Relaxed structures: AuAgPd2In2

Biaxial strain was applied to AuAgPd2In2 in the (0001) plane. Positive strain is tensile. The atoms and the rest of the lattice relaxed, so that the only stress is the imposed one.

AuAgPd2In2 (P3m1), +1% biaxial strain in the (0001) plane, relaxed in r2SCAN (VASP):
{"group": "P3m1", "cell": {"a": 4.649, "c": 5.685}, "sites": [["Ag", "1a", 0, 0, 0.321], ["Au", "1b", "1/3", "2/3", 0.5008], ["In", "1a", 0, 0, 0.8136], ["In", "1c", "2/3", "1/3", 0.1783], ["Pd", "1b", "1/3", "2/3", 0.0001], ["Pd", "1c", "2/3", "1/3", 0.6862]]}

AuAgPd2In2 (P3m1), +1% biaxial strain in the (0001) plane, relaxed in PBEsol (VASP):
{"group": "P3m1", "cell": {"a": 4.61, "c": 5.631}, "sites": [["Ag", "1a", 0, 0, 0.3197], ["Au", "1b", "1/3", "2/3", 0.4999], ["In", "1a", 0, 0, 0.8124], ["In", "1c", "2/3", "1/3", 0.1814], ["Pd", "1b", "1/3", "2/3", 0.9987], ["Pd", "1c", "2/3", "1/3", 0.6879]]}

AuAgPd2In2 (P3m1), +2% biaxial strain in the (0001) plane, relaxed in r2SCAN (VASP):
{"group": "P3m1", "cell": {"a": 4.695, "c": 5.646}, "sites": [["Ag", "1a", 0, 0, 0.3211], ["Au", "1b", "1/3", "2/3", 0.5022], ["In", "1a", 0, 0, 0.8141], ["In", "1c", "2/3", "1/3", 0.1773], ["Pd", "1b", "1/3", "2/3", 0.0016], ["Pd", "1c", "2/3", "1/3", 0.6837]]}

AuAgPd2In2 (P3m1), +2% biaxial strain in the (0001) plane, relaxed in PBEsol (VASP):
{"group": "P3m1", "cell": {"a": 4.656, "c": 5.592}, "sites": [["Ag", "1a", 0, 0, 0.3199], ["Au", "1b", "1/3", "2/3", 0.5012], ["In", "1a", 0, 0, 0.813], ["In", "1c", "2/3", "1/3", 0.1804], ["Pd", "1b", "1/3", "2/3", 0.0002], ["Pd", "1c", "2/3", "1/3", 0.6854]]}

AuAgPd2In2 (P3m1), +3% biaxial strain in the (0001) plane, relaxed in r2SCAN (VASP):
{"group": "P3m1", "cell": {"a": 4.741, "c": 5.608}, "sites": [["Ag", "1a", 0, 0, 0.3216], ["Au", "1b", "1/3", "2/3", 0.5041], ["In", "1a", 0, 0, 0.8148], ["In", "1c", "2/3", "1/3", 0.1756], ["Pd", "1b", "1/3", "2/3", 0.0036], ["Pd", "1c", "2/3", "1/3", 0.6803]]}

AuAgPd2In2 (P3m1), +3% biaxial strain in the (0001) plane, relaxed in PBEsol (VASP):
{"group": "P3m1", "cell": {"a": 4.701, "c": 5.554}, "sites": [["Ag", "1a", 0, 0, 0.3205], ["Au", "1b", "1/3", "2/3", 0.5029], ["In", "1a", 0, 0, 0.8138], ["In", "1c", "2/3", "1/3", 0.1786], ["Pd", "1b", "1/3", "2/3", 0.002], ["Pd", "1c", "2/3", "1/3", 0.6823]]}

AuAgPd2In2 (P3m1), +3% biaxial strain in the (0001) plane, other dimensions held, relaxed in r2SCAN (VASP):
{"group": "P3m1", "cell": {"a": 4.741, "c": 5.728}, "sites": [["Ag", "1a", 0, 0, 0.3205], ["Au", "1b", "1/3", "2/3", 0.5028], ["In", "1a", 0, 0, 0.8125], ["In", "1c", "2/3", "1/3", 0.177], ["Pd", "1b", "1/3", "2/3", 0.0021], ["Pd", "1c", "2/3", "1/3", 0.6852]]}

AuAgPd2In2 (P3m1), +3% biaxial strain in the (0001) plane, other dimensions held, relaxed in PBEsol (VASP):
{"group": "P3m1", "cell": {"a": 4.701, "c": 5.673}, "sites": [["Ag", "1a", 0, 0, 0.3191], ["Au", "1b", "1/3", "2/3", 0.5017], ["In", "1a", 0, 0, 0.8112], ["In", "1c", "2/3", "1/3", 0.1805], ["Pd", "1b", "1/3", "2/3", 0.0005], ["Pd", "1c", "2/3", "1/3", 0.687]]}
